Crystal record: AgScO2 (P3m1)

AgScO2 was built from CuGaO2 (P3m1; itself made from ZnO by substitution) by replacing Cu by Ag, then replacing Ga by Sc.

Method
The geometry is from LDA (our DFT code, 420 eV cutoff) under symmetry constraints. Single-point runs followed with the hybrid HSE06+D3(BJ) (our DFT code). Values from the machine-learned potential MACE-MPA-0 and r2SCAN (our DFT code) follow a separate relaxation.

Computing times, on virtual CPUs of a shared Intel Xeon (Granite Rapids) server
Method | k-points | One run
LDA (our DFT code) | 13×13×6 | 45 s on 1 CPU
r2SCAN (our DFT code) | 13×13×6 | 24 s on 1 CPU
HSE06+D3(BJ) (our DFT code) | 7×7×3 | 87 s on 1 CPU
MACE-MPA-0 | n/a | under 1 s on 1 CPU
One run is the wall time to compute the 4-atom cell from scratch, at fixed geometry with those k-points, plus any analysis of its bands, orbitals and charges, which differs between methods.

Structure
The crystal is trigonal (P3m1). Its primitive cell in extended XYZ format, in Å:
4
Lattice="3.431 0 0 -1.7155 -2.9713 0 0 0 -5.6205" pbc="T T T"
O 0 0 -0.995
O 0 -1.981 -3.264
Ag 0 -1.981 -5.501
Sc 0 0 -2.826

Sc has 4 O at 1.83 to 2.03 Å; Ag has 4 O at 2.24 to 2.27 Å.

Properties
Property | LDA | HSE06+D3(BJ) | MACE-MPA-0 | r2SCAN
Band gap (eV) | 0.57 | 1.95 | n/a | 1.03
Formation energy (eV/atom) | −2.108 | n/a | −2.058 | −2.100
Volume per atom (Å³) | 14.32 | n/a | 15.98 | 15.29
Harmonic-mean electron mass (m_e) | 0.416 | n/a | n/a | 0.477
Highest TO phonon at Γ (cm⁻¹) | 715 | n/a | 662 | 731

In LDA the gap is indirect; the valence edge is mainly O p and Ag d.

Experiment
A sample of this composition has been made, with a cell that fits R-3m (quoted by Sheets et al., 2006).

Stability
At 0 K, LDA finds it unstable against strain, though LDA in the program VASP finds no imaginary vibration at the zone centre.